Relaxed structures: Hf2Se

Films of Hf2Se were cut with (0001), (10-10) or (10-11) faces. Each has the bulk's composition, and bare surfaces. The in-plane lattice was held at the bulk's, and all atoms relaxed.

The (0001) surface of Hf2Se (P63/mmc), 12.2 Å film, relaxed in r2SCAN:
6
Lattice="3.4438 0 0 -1.7219 2.9824 0 0 0 22.8711" pbc="T T F"
Hf 0 1.988 6.533
Se 0 0 8.389
Hf 0 1.988 10.276
Hf 1.722 0.994 12.595
Se 0 0 14.482
Hf 1.722 0.994 16.338

The (0001) surface of Hf2Se (P63/mmc), 12.2 Å film, relaxed in PBEsol:
6
Lattice="3.3988 0 0 -1.6994 2.9434 0 0 0 22.8711" pbc="T T F"
Hf 0 1.962 6.566
Se 0 0 8.402
Hf 0 1.962 10.276
Hf 1.699 0.981 12.595
Se 0 0 14.469
Hf 1.699 0.981 16.305

The (10-10) surface of Hf2Se (P63/mmc), 11.8 Å film, relaxed in r2SCAN:
24
Lattice="3.4438 0 0 0 12.1979 0 0 0 23.7925" pbc="T T F"
Hf 0 1.373 6.52
Hf 0 4.726 6.52
Se 1.722 9.148 7.171
Se 1.722 3.049 7.593
Hf 0 7.277 8.302
Hf 0 11.019 8.302
Hf 1.722 1.135 9.437
Hf 1.722 4.964 9.437
Se 0 9.148 10.315
Se 0 3.049 10.462
Hf 1.722 7.259 11.359
Hf 1.722 11.038 11.359
Hf 0 1.16 12.434
Hf 0 4.939 12.434
Se 1.722 9.148 13.33
Se 1.722 3.049 13.477
Hf 0 7.234 14.355
Hf 0 11.063 14.355
Hf 1.722 1.178 15.49
Hf 1.722 4.921 15.49
Se 0 9.148 16.199
Se 0 3.049 16.621
Hf 1.722 7.472 17.273
Hf 1.722 10.825 17.273

The (10-10) surface of Hf2Se (P63/mmc), 11.8 Å film, relaxed in PBEsol:
24
Lattice="3.3988 0 0 0 12.1662 0 0 0 23.7925" pbc="T T F"
Hf 0 1.314 6.611
Hf 0 4.769 6.611
Se 1.699 9.125 7.237
Se 1.699 3.042 7.634
Hf 0 7.273 8.357
Hf 0 10.977 8.357
Hf 1.699 1.136 9.466
Hf 1.699 4.947 9.466
Se 0 9.125 10.347
Se 0 3.042 10.471
Hf 1.699 7.243 11.369
Hf 1.699 11.007 11.369
Hf 0 1.16 12.424
Hf 0 4.924 12.424
Se 1.699 9.125 13.321
Se 1.699 3.042 13.445
Hf 0 7.219 14.327
Hf 0 11.03 14.327
Hf 1.699 1.19 15.435
Hf 1.699 4.894 15.435
Se 0 9.125 16.159
Se 0 3.042 16.555
Hf 1.699 7.397 17.181
Hf 1.699 10.852 17.181
